Relaxed structures: CaCo2P2

Films of CaCo2P2 with (100) faces were cut to different thicknesses. Each has the bulk's composition, and bare surfaces. Indices refer to the conventional cell of the ordered crystal (I4/mmm). The in-plane lattice was held at the bulk's, and all atoms relaxed.

CaCo2P2 (I4/mmm), spin-polarized, relaxed in LDA (CP2K):
{"group": "I4/mmm", "cell": {"a": 3.774, "c": 9.338}, "sites": [["Ca", "2a", 0, 0, 0], ["Co", "4d", 0, 0.5, 0.25], ["P", "4e", 0, 0, 0.3702]]}

The (100) surface of CaCo2P2 (I4/mmm), 3.8 Å film, spin-polarized, relaxed in LDA (CP2K):
10
Lattice="3.7735 0 0 0 9.3381 0 0 0 14.8974" pbc="T T F"
P 1.887 1.254 6.401
P 1.887 8.085 6.401
Ca 1.887 4.669 6.456
Co 0 2.168 6.728
Co 0 7.17 6.728
Co 1.887 2.501 8.169
Co 1.887 6.837 8.169
Ca 0 0 8.442
P 0 3.415 8.496
P 0 5.923 8.496

The (100) surface of CaCo2P2 (I4/mmm), 5.7 Å film, spin-polarized, relaxed in LDA (CP2K):
15
Lattice="3.7735 0 0 0 9.3381 0 0 0 16.7947" pbc="T T F"
Ca 1.887 4.669 6.18
P 1.887 1.577 6.364
P 1.887 7.761 6.364
Co 0 2.337 6.707
Co 0 7.001 6.707
Ca 0 0 8.397
Co 1.887 2.502 8.397
P 0 3.558 8.397
P 0 5.781 8.397
Co 1.887 6.836 8.397
Co 0 2.337 10.088
Co 0 7.001 10.088
P 1.887 1.577 10.431
P 1.887 7.761 10.431
Ca 1.887 4.669 10.615

The (100) surface of CaCo2P2 (I4/mmm), 7.6 Å film, spin-polarized, relaxed in LDA (CP2K):
20
Lattice="3.7735 0 0 0 9.3381 0 0 0 18.6921" pbc="T T F"
Ca 1.887 4.669 6.21
P 1.887 1.755 6.31
P 1.887 7.583 6.31
Co 0 2.5 6.753
Co 0 6.838 6.753
Ca 0 0 7.94
Co 1.887 2.466 8.446
Co 1.887 6.872 8.446
P 0 3.547 8.566
P 0 5.791 8.566
P 1.887 1.122 10.126
P 1.887 8.216 10.126
Co 0 2.203 10.246
Co 0 7.135 10.246
Ca 1.887 4.669 10.753
Co 1.887 2.169 11.939
Co 1.887 7.169 11.939
P 0 2.914 12.382
P 0 6.424 12.382
Ca 0 0 12.482
